Relaxed structures: AgZnTe2

Films of AgZnTe2 with (110) faces were cut to different thicknesses. Each has the bulk's composition, and bare surfaces. The in-plane lattice was held at the bulk's, and all atoms relaxed.

The (110) surface of AgZnTe2 (I-42d), 4.4 Å film, relaxed in r2SCAN (VASP):
8
Lattice="7.4852 0.032 0 -2.25 7.1391 0 0 0 15.295" pbc="T T F"
Te -0.861 6.23 6.239
Te 4.017 2.44 6.323
Zn 3.542 0.1 7.338
Ag 6.206 3.795 7.284
Zn 7.284 0.116 7.957
Ag 2.463 3.779 8.011
Te 0.275 2.424 8.972
Te 2.882 6.246 9.056

The (110) surface of AgZnTe2 (I-42d), 4.4 Å film, relaxed in PBEsol (VASP):
8
Lattice="7.4438 -0.018 0 -2.285 7.0844 0 0 0 15.295" pbc="T T F"
Te -0.889 6.163 6.235
Te 3.968 2.405 6.344
Ag 6.143 3.715 7.281
Zn 3.528 0.075 7.367
Zn 7.25 0.066 7.928
Ag 2.421 3.724 8.014
Te 0.246 2.414 8.951
Te 2.833 6.154 9.06

The (110) surface of AgZnTe2 (I-42d), 6.6 Å film, relaxed in r2SCAN (VASP):
12
Lattice="7.4852 0.032 0 -2.25 7.1391 0 0 0 17.4857" pbc="T T F"
Te 3.554 2.528 6.144
Te -1.05 6.093 6.48
Zn 3.457 0.093 7
Ag 5.837 3.497 7.253
Te 2.899 6.095 8.597
Ag 3.109 3.227 8.743
Zn -2.045 6.989 8.743
Te 0.313 2.553 8.888
Ag 3.683 0.546 10.233
Zn 6.2 3.85 10.486
Te -0.888 6.315 11.005
Te 3.91 3.016 11.342

The (110) surface of AgZnTe2 (I-42d), 6.6 Å film, relaxed in PBEsol (VASP):
12
Lattice="7.4438 -0.018 0 -2.285 7.0844 0 0 0 17.4857" pbc="T T F"
Te 3.542 2.494 6.167
Te -1.083 6.028 6.51
Zn 3.437 0.102 7.09
Ag 5.765 3.445 7.339
Te 2.846 5.982 8.621
Ag 3.08 3.168 8.743
Zn -2.086 6.939 8.743
Te 0.328 2.534 8.864
Ag 3.634 0.526 10.147
Zn 6.109 3.761 10.396
Te -0.913 6.261 10.976
Te 3.862 2.932 11.319

The (110) surface of AgZnTe2 (I-42d), 8.8 Å film, relaxed in r2SCAN (VASP):
16
Lattice="7.4852 0.032 0 -2.25 7.1391 0 0 0 19.6763" pbc="T T F"
Te -1.086 6.533 6.234
Te 4.174 2.626 6.439
Zn 3.421 0.271 7.118
Ag -1.111 4.024 7.203
Zn 5.217 6.971 8.522
Ag 2.669 3.29 8.576
Te 2.716 6.093 8.715
Te 0.073 2.43 8.977
Te -1.052 6 10.699
Te 3.841 2.524 10.962
Ag 1.544 6.86 11.101
Zn 6.342 3.401 11.154
Ag 0.014 0.454 12.474
Zn 2.296 3.84 12.558
Te 3.049 6.195 13.238
Te 0.039 2.964 13.443

The (110) surface of AgZnTe2 (I-42d), 8.8 Å film, relaxed in PBEsol (VASP):
16
Lattice="7.4438 -0.018 0 -2.285 7.0844 0 0 0 19.6763" pbc="T T F"
Te -1.098 6.467 6.241
Te 4.185 2.654 6.541
Zn 3.391 0.315 7.194
Ag -1.063 4.051 7.364
Zn 5.107 6.798 8.49
Ag 2.584 3.216 8.603
Te 2.619 5.981 8.728
Te 0.046 2.334 9.036
Te -1.096 5.877 10.641
Te 3.761 2.439 10.948
Ag 1.441 6.758 11.073
Zn 6.25 3.256 11.186
Ag 0.08 0.509 12.312
Zn 2.248 3.857 12.482
Te 3.042 6.196 13.135
Te 0.045 2.925 13.436
